Crystal record: Al3SbAs2O12 (C2)

Al3SbAs2O12 was derived from AlAsO4 (P3121) by replacing 33.3% of the As by P in an ordered pattern, then replacing P by Sb.

Method
PBE: plane-wave DFT (VASP), gave the structure
PBE0@PBE: hybrid DFT (GPAW), at the PBE geometry
SevenNet-l3i5: machine-learned potential, relaxed for itself

Computing times, on virtual CPUs of a shared server
Method | k-points | One run
PBE (VASP) | 5×5×2 | not given
r2SCAN (VASP) | 5×5×2 | not given
PBE0@PBE (GPAW) | 3×3×1 | 2.6 min on 4 CPUs
SevenNet-l3i5 | n/a | under 1 s on 1 CPU
One run is the wall time to compute the 18-atom cell from scratch, at fixed geometry with those k-points, plus any analysis of its bands, orbitals and charges, which differs between methods.

Properties
Property | Method and value
Band gap (eV) | PBE gives 3.15, PBE0@PBE gives 5.78
Formation energy (eV/atom) | PBE gives −1.955, SevenNet-l3i5 gives −1.945
Volume per atom (Å³) | PBE gives 15.16, SevenNet-l3i5 gives 15.03
Bulk modulus (GPa) | SevenNet-l3i5 gives 28

In PBE the gap is nearly direct; the valence edge is mainly O p; the conduction edge is mainly O p, O s and Sb s.

Stability
At 0 K, SevenNet-l3i5 finds no imaginary vibration in a supercell of 72 atoms.

Structure
data_Al3SbAs2O12
_symmetry_space_group_name_H-M 'C2'
_symmetry_Int_Tables_number 5
_cell_length_a 9.132
_cell_length_b 5.131
_cell_length_c 11.647
_cell_angle_alpha 90
_cell_angle_beta 90.07
_cell_angle_gamma 90
loop_
_atom_site_label
_atom_site_fract_x
_atom_site_fract_y
_atom_site_fract_z
O1 0.2072 0.0876 0.7058
O2 0.4301 0.1608 0.3893
O3 0.3487 0.738 0.0558
O4 0.1379 0.2564 0.4428
O5 0.0573 0.6609 0.1265
O6 0.2122 0.0966 0.2207
Al1 0 0.4602 0.5
Al2 0.2296 0.7693 0.1745
Sb1 0 0.4538 0
As1 0.2677 0.2733 0.3376